Relaxed structures from a DFT study of interstitial Zn in SiC (F-43m)

They can include metastable forms, forms that only their symmetry keeps from distorting, and reference structures, such as a clean host or a free molecule. Many lattices were held, and may come from another functional.

A supercell with the defect (32 C, 32 Si and 1 Zn atoms, charge +2), relaxed in r2SCAN:
65
Lattice="0 8.7081 0 -8.7081 0 0 0 0 8.7081" pbc="T T T"
Zn -6.531 0 0
Si -4.19 0 0
Si -0.164 0 0
Si -2.177 2.203 0
Si -6.531 2.341 0
Si -4.328 4.354 0
Si -0.026 4.354 0
Si -6.531 6.367 0
Si -2.177 6.505 0
C -7.656 1.125 1.125
C -3.237 1.106 1.107
C -5.424 3.294 1.107
C -1.092 3.269 1.091
C -7.638 5.414 1.107
C -3.262 5.438 1.091
C -5.406 7.583 1.125
C -1.117 7.601 1.107
Si -2.177 0 2.203
Si -4.345 2.186 2.186
Si -0.027 2.204 2.204
Si -6.531 4.354 2.203
Si -2.177 4.354 2.183
Si -4.327 6.504 2.204
Si -0.009 6.522 2.186
Si -6.531 0 2.341
C -5.424 1.106 3.294
C -1.092 1.09 3.269
C -7.622 3.269 3.269
C -3.264 3.267 3.267
C -5.44 5.438 3.269
C -1.09 5.441 3.267
C -7.638 7.601 3.294
C -3.262 7.617 3.269
Si -4.328 0 4.354
Si -0.026 0 4.354
Si -6.531 2.203 4.354
Si -2.177 2.183 4.354
Si -4.348 4.354 4.354
Si -0.006 4.354 4.354
Si -6.531 6.505 4.354
Si -2.177 6.524 4.354
C -7.638 1.106 5.414
C -3.262 1.09 5.439
C -5.44 3.269 5.439
C -1.09 3.267 5.441
C -7.622 5.438 5.439
C -3.264 5.441 5.441
C -5.424 7.601 5.414
C -1.092 7.617 5.439
Si -6.531 0 6.367
Si -2.177 0 6.505
Si -4.327 2.204 6.504
Si -0.009 2.186 6.522
Si -6.531 4.354 6.505
Si -2.177 4.354 6.525
Si -4.345 6.522 6.522
Si -0.027 6.504 6.504
C -5.406 1.125 7.583
C -1.117 1.106 7.601
C -7.638 3.294 7.601
C -3.261 3.269 7.617
C -5.424 5.414 7.601
C -1.092 5.438 7.617
C -7.656 7.583 7.583
C -3.237 7.601 7.601

A supercell with the defect (108 C, 108 Si and 1 Zn atoms, charge +2), relaxed in r2SCAN:
217
Lattice="0 13.0622 0 -13.0622 0 0 0 0 13.0622" pbc="T T T"
Zn -10.884 0.001 -0.001
Si -8.535 0.001 -0.001
Si -4.354 0 0
Si -0.173 -0.001 0.001
Si -2.201 2.197 0.004
Si -10.884 2.35 -0.001
Si -4.354 4.363 0
Si -0.02 4.378 0.004
Si -10.885 6.531 0
Si -6.522 6.531 0
Si -2.186 6.531 0
Si -8.688 8.684 0.004
Si -4.354 8.699 0
Si -10.886 10.713 0.001
Si -6.507 10.866 0.004
C -12.012 1.126 1.127
C -7.585 1.108 1.108
C -3.269 1.09 1.091
C -9.777 3.3 1.108
C -5.436 3.274 1.091
C -1.096 3.273 1.089
C -11.976 5.446 1.091
C -7.612 5.449 1.091
C -3.268 5.445 1.09
C -9.795 7.616 1.091
C -5.44 7.617 1.09
C -1.097 7.613 1.092
C -11.994 9.762 1.109
C -7.613 9.789 1.089
C -3.272 9.788 1.092
C -9.76 11.935 1.127
C -5.439 11.972 1.091
C -1.123 11.954 1.109
Si -2.201 0.004 2.197
Si -8.696 2.189 2.189
Si -4.354 2.183 2.183
Si -0.033 2.21 2.21
Si -10.889 4.378 2.197
Si -6.525 4.36 2.181
Si -2.186 4.363 2.183
Si -8.702 6.531 2.183
Si -4.354 6.531 2.181
Si -0.006 6.531 2.183
Si -10.881 8.684 2.197
Si -6.522 8.699 2.183
Si -2.183 8.702 2.181
Si -8.675 10.852 2.21
Si -4.354 10.879 2.183
Si -0.012 10.873 2.19
Si -6.507 13.059 2.197
Si -10.886 -0.001 2.349
C -9.778 1.108 3.3
C -5.436 1.091 3.274
C -1.096 1.088 3.273
C -11.974 3.273 3.273
C -7.616 3.269 3.269
C -3.267 3.268 3.268
C -9.794 5.449 3.274
C -5.441 5.444 3.268
C -1.091 5.444 3.268
C -11.977 7.613 3.274
C -7.617 7.618 3.268
C -3.267 7.618 3.268
C -9.797 9.789 3.273
C -5.442 9.794 3.268
C -1.093 9.792 3.27
C -11.994 11.954 3.3
C -7.613 11.974 3.273
C -3.272 11.971 3.274
Si -4.354 0 4.363
Si -0.02 0.004 4.378
Si -10.889 2.197 4.378
Si -6.525 2.181 4.36
Si -2.186 2.184 4.363
Si -8.704 4.36 4.36
Si -4.354 4.358 4.357
Si -0.006 4.363 4.363
Si -10.885 6.531 4.363
Si -6.527 6.531 4.357
Si -2.181 6.532 4.358
Si -8.702 8.699 4.363
Si -4.354 8.705 4.358
Si -0.004 8.702 4.36
Si -10.881 10.865 4.378
Si -6.522 10.879 4.363
Si -2.183 10.881 4.36
Si -8.688 13.059 4.378
C -11.976 1.09 5.446
C -7.612 1.091 5.449
C -3.268 1.09 5.445
C -9.794 3.274 5.449
C -5.441 3.268 5.444
C -1.091 3.268 5.444
C -11.975 5.445 5.445
C -7.617 5.444 5.444
C -3.267 5.443 5.444
C -9.796 7.617 5.445
C -5.442 7.619 5.444
C -1.091 7.618 5.444
C -11.977 9.788 5.449
C -7.617 9.794 5.444
C -3.267 9.794 5.444
C -9.795 11.971 5.446
C -5.44 11.972 5.445
C -1.097 11.971 5.449
Si -10.885 0 6.531
Si -6.522 0 6.531
Si -2.186 0 6.531
Si -8.702 2.183 6.531
Si -4.354 2.181 6.531
Si -0.006 2.183 6.531
Si -10.885 4.363 6.531
Si -6.527 4.358 6.53
Si -2.18 4.358 6.531
Si -8.704 6.531 6.531
Si -4.354 6.531 6.531
Si -0.004 6.531 6.531
Si -10.885 8.699 6.531
Si -6.527 8.705 6.531
Si -2.181 8.705 6.531
Si -8.702 10.879 6.531
Si -4.354 10.882 6.531
Si -0.006 10.879 6.531
C -9.794 1.091 7.616
C -5.44 1.09 7.617
C -1.097 1.091 7.613
C -11.977 3.274 7.613
C -7.617 3.268 7.618
C -3.267 3.268 7.618
C -9.796 5.445 7.617
C -5.442 5.443 7.619
C -1.091 5.444 7.618
C -11.975 7.617 7.617
C -7.617 7.618 7.618
C -3.267 7.619 7.619
C -9.794 9.789 7.613
C -5.441 9.794 7.618
C -1.091 9.794 7.619
C -11.976 11.972 7.616
C -7.612 11.971 7.613
C -3.268 11.972 7.617
Si -8.688 0.004 8.684
Si -4.354 0 8.699
Si -10.881 2.197 8.684
Si -6.521 2.184 8.698
Si -2.183 2.181 8.702
Si -8.701 4.364 8.698
Si -4.353 4.358 8.704
Si -0.004 4.36 8.702
Si -10.885 6.531 8.699
Si -6.527 6.532 8.704
Si -2.18 6.531 8.704
Si -8.704 8.702 8.702
Si -4.354 8.705 8.704
Si -0.006 8.699 8.699
Si -10.889 10.866 8.684
Si -6.525 10.882 8.702
Si -2.186 10.879 8.699
Si -0.02 13.059 8.684
C -11.993 1.108 9.762
C -7.612 1.089 9.789
C -3.272 1.091 9.789
C -9.796 3.273 9.789
C -5.441 3.268 9.794
C -1.092 3.269 9.793
C -11.977 5.449 9.789
C -7.617 5.444 9.794
C -3.267 5.444 9.794
C -9.794 7.613 9.789
C -5.441 7.618 9.794
C -1.091 7.618 9.794
C -11.974 9.789 9.79
C -7.616 9.793 9.793
C -3.267 9.794 9.794
C -9.777 11.954 9.762
C -5.436 11.971 9.789
C -1.096 11.974 9.79
Si -10.885 0.001 10.712
Si -6.507 0.004 10.865
Si -8.674 2.212 10.851
Si -4.354 2.183 10.879
Si -0.012 2.189 10.873
Si -10.881 4.379 10.865
Si -6.521 4.364 10.878
Si -2.183 4.36 10.881
Si -8.702 6.532 10.879
Si -4.354 6.531 10.881
Si -0.006 6.531 10.879
Si -10.889 8.684 10.865
Si -6.525 8.702 10.881
Si -2.186 8.699 10.879
Si -8.696 10.873 10.873
Si -4.354 10.879 10.879
Si -0.033 10.852 10.852
Si -2.201 13.059 10.865
C -9.757 1.128 11.935
C -12.012 11.935 11.937
C -5.439 1.091 11.972
C -1.123 1.108 11.955
C -11.993 3.3 11.954
C -7.612 3.273 11.973
C -3.272 3.274 11.971
C -9.794 5.446 11.972
C -5.44 5.445 11.973
C -1.097 5.449 11.971
C -11.976 7.616 11.972
C -7.612 7.613 11.971
C -3.268 7.617 11.973
C -9.778 9.763 11.955
C -5.436 9.789 11.971
C -1.096 9.789 11.974
C -7.585 11.954 11.954
C -3.269 11.971 11.972
Si -6.507 2.197 13.058
Si -8.688 4.379 13.058
Si -0.02 8.684 13.058
Si -2.201 10.865 13.058

A supercell with the defect (32 C, 32 Si and 1 Zn atoms, charge +2), relaxed in HSE06 with r2SCAN's correction to the forces for the k-mesh:
65
Lattice="0 8.6873 0 -8.6873 0 0 0 0 8.6873" pbc="T T T"
Zn -6.515 0 0.001
C -7.639 1.122 1.123
C -3.229 1.104 1.106
C -5.412 3.286 1.106
C -1.091 3.261 1.089
C -7.621 5.4 1.105
C -3.254 5.425 1.089
C -5.394 7.564 1.123
C -1.116 7.582 1.105
Si -2.171 0.001 2.197
Si -4.333 2.182 2.18
Si -0.026 2.2 2.198
Si -6.514 4.345 2.197
Si -2.171 4.345 2.177
Si -4.315 6.489 2.198
Si -0.008 6.507 2.18
Si -6.514 0.001 2.337
C -5.412 1.104 3.288
C -1.091 1.087 3.263
C -7.604 3.261 3.263
C -3.257 3.259 3.26
C -5.428 5.425 3.263
C -1.089 5.427 3.26
C -7.621 7.582 3.288
C -3.254 7.598 3.263
Si -4.316 0.001 4.343
Si -0.025 0.001 4.343
Si -6.514 2.199 4.343
Si -2.171 2.179 4.343
Si -4.336 4.345 4.343
Si -0.005 4.345 4.343
Si -6.514 6.49 4.343
Si -2.171 6.51 4.343
C -7.621 1.104 5.401
C -3.255 1.087 5.427
C -5.428 3.261 5.427
C -1.089 3.259 5.429
C -7.604 5.425 5.426
C -3.257 5.427 5.429
C -5.412 7.582 5.401
C -1.091 7.598 5.426
Si -6.514 0.001 6.349
Si -2.171 0.001 6.488
Si -4.316 2.2 6.487
Si -0.008 2.182 6.505
Si -6.514 4.345 6.488
Si -2.171 4.345 6.508
Si -4.333 6.507 6.505
Si -0.026 6.489 6.487
C -5.394 1.121 7.566
C -1.116 1.104 7.583
C -7.621 3.286 7.583
C -3.255 3.261 7.6
C -5.412 5.4 7.583
C -1.091 5.425 7.6
C -7.639 7.564 7.566
C -3.229 7.582 7.583
Si -4.177 0.001 8.686
Si -0.165 0.001 8.686
Si -2.171 2.199 8.686
Si -6.515 2.339 8.686
Si -4.316 4.345 8.686
Si -0.025 4.345 8.686
Si -6.514 6.351 8.686
Si -2.171 6.49 8.686

A supercell with the defect (32 C, 32 Si and 1 Zn atoms, charge +2), relaxed in PBEsol with r2SCAN's correction to the forces for the k-mesh:
65
Lattice="0 8.7165 0 -8.7165 0 0 0 0 8.7165" pbc="T T T"
Zn -6.537 0 0
Si -0.164 0.001 -0.001
Si -6.537 6.373 -0.001
C -7.664 1.124 1.126
C -3.24 1.109 1.11
C -5.429 3.297 1.11
C -1.094 3.272 1.093
C -7.648 5.417 1.11
C -3.266 5.443 1.093
C -5.413 7.59 1.127
C -1.12 7.606 1.11
Si -2.178 0.001 2.204
Si -4.348 2.19 2.187
Si -0.026 2.207 2.205
Si -6.536 4.359 2.204
Si -2.178 4.359 2.185
Si -4.33 6.511 2.205
Si -0.008 6.529 2.188
Si -6.537 0.001 2.343
C -5.429 1.108 3.299
C -1.094 1.091 3.273
C -7.63 3.272 3.273
C -3.268 3.27 3.272
C -5.446 5.443 3.273
C -1.093 5.445 3.272
C -7.648 7.606 3.299
C -3.266 7.624 3.273
Si -4.331 0.001 4.357
Si -0.025 0.001 4.357
Si -6.536 2.207 4.357
Si -2.178 2.187 4.357
Si -4.351 4.359 4.357
Si -0.006 4.359 4.357
Si -6.536 6.512 4.357
Si -2.178 6.532 4.357
C -7.647 1.109 5.419
C -3.265 1.091 5.445
C -5.446 3.272 5.445
C -1.092 3.27 5.447
C -7.63 5.443 5.445
C -3.268 5.445 5.447
C -5.429 7.607 5.419
C -1.094 7.624 5.445
Si -6.536 0.001 6.371
Si -2.178 0.001 6.51
Si -4.33 2.208 6.509
Si -0.008 2.19 6.527
Si -6.536 4.359 6.51
Si -2.178 4.359 6.53
Si -4.348 6.529 6.527
Si -0.026 6.511 6.509
C -5.412 1.125 7.592
C -1.119 1.108 7.608
C -7.647 3.297 7.608
C -3.265 3.272 7.625
C -5.429 5.418 7.608
C -1.094 5.443 7.626
C -7.664 7.59 7.592
C -3.24 7.606 7.608
Si -4.192 0.001 8.715
Si -2.178 2.207 8.715
Si -6.536 2.346 8.715
Si -4.331 4.359 8.715
Si -0.025 4.359 8.716
Si -2.178 6.512 8.716
